Computed properties of Sn2Ge3SiC2 (Pm)

Sn2Ge3SiC2 was derived from Ge5SiC2 (Pm; itself made from Ge by substitution) by replacing 40% of the Ge by Sn in an ordered pattern.

Method
The geometry is from r2SCAN (VASP, 520 eV cutoff) under symmetry constraints. Single-point runs followed with the hybrid HSE06 (VASP). Values from the machine-learned potential PET-OMat-S follow a separate relaxation.

Computing times, on virtual CPUs of a shared Intel Xeon server
Method | k-points | One run
r2SCAN (VASP) | 6×10×6 | not given
r2SCAN (GPAW) | 6×10×6 | 5 min on 8 CPUs
HSE06 (VASP) | 6×8×6 | not given
PET-OMat-S | n/a | under 1 s on 1 CPU
One run is the wall time to compute the 8-atom cell from scratch, at fixed geometry with those k-points, plus any analysis of its bands, orbitals and charges, which differs between methods. HSE06 (VASP) takes its exact exchange from every second k-point along each axis.

The formation energy's elemental references include diamond-cubic C. HSE06 tends to make a metal's bands too wide and its moments too large, so a GGA is often nearer to measurement. The density of states is a broadened average over interpolated bands, and can be 20% or more from the value at the Fermi level itself.

Structure
The crystal is monoclinic (Pm). Its primitive cell in POSCAR format:
Sn2Ge3SiC2
1.0
6.1864 0 -0.0203
0 3.7149 0
-0.024 0 6.8558
C Si Ge Sn
2 1 3 2
Direct
0.4598 0.5 0.9026
0.5553 0.5 0.0992
0.0259 0 0.3036
0.8815 0.5 0.1385
0.1362 0.5 0.8703
0.5326 0 0.7287
0.9563 0 0.6659
0.4524 0 0.2911

Properties
Property | Method and value
Formation energy (eV/atom) | r2SCAN gives 0.600, PET-OMat-S gives 0.552
Volume per atom (Å³) | r2SCAN gives 19.70, PET-OMat-S gives 20.38
Bulk modulus (GPa) | PET-OMat-S gives 56
Density of states within 0.4 eV of E_F (states/eV per atom) | r2SCAN gives 0.20, HSE06 gives 0.14

It has no band gap in r2SCAN. It has none in HSE06 either.

Stability
At 0 K, PET-OMat-S finds no imaginary vibration in a supercell of 64 atoms. In r2SCAN it is unstable against its elements.